Relaxed structures: HfSSe

In a sheet of HfSSe, every Hf atom was replaced by Ti or Zr. Each began in the structure of HfSSe, and the atoms and the in-plane lattice relaxed within its symmetry.

A sheet of TiSSe, relaxed in LDA (VASP):
3
Lattice="3.3747 0 0 -1.6873 2.9226 0 0 0 15.9095" pbc="T T F"
Se 0 0 6.464
Ti 0 1.948 8.085
S 1.687 0.974 9.427

A sheet of ZrSSe, relaxed in LDA (VASP):
3
Lattice="3.6602 0 0 -1.8301 3.1698 0 0 0 16.0432" pbc="T T F"
Se 0 0 6.514
Zr 0 2.113 8.142
S 1.83 1.057 9.527

A sheet of TiSSe, held on the lattice of HfSSe, relaxed in LDA (VASP):
3
Lattice="3.6211 0 0 -1.8106 3.136 0 0 0 16.0345" pbc="T T F"
Se 0 0 6.635
Ti 0 2.091 8.161
S 1.811 1.045 9.37
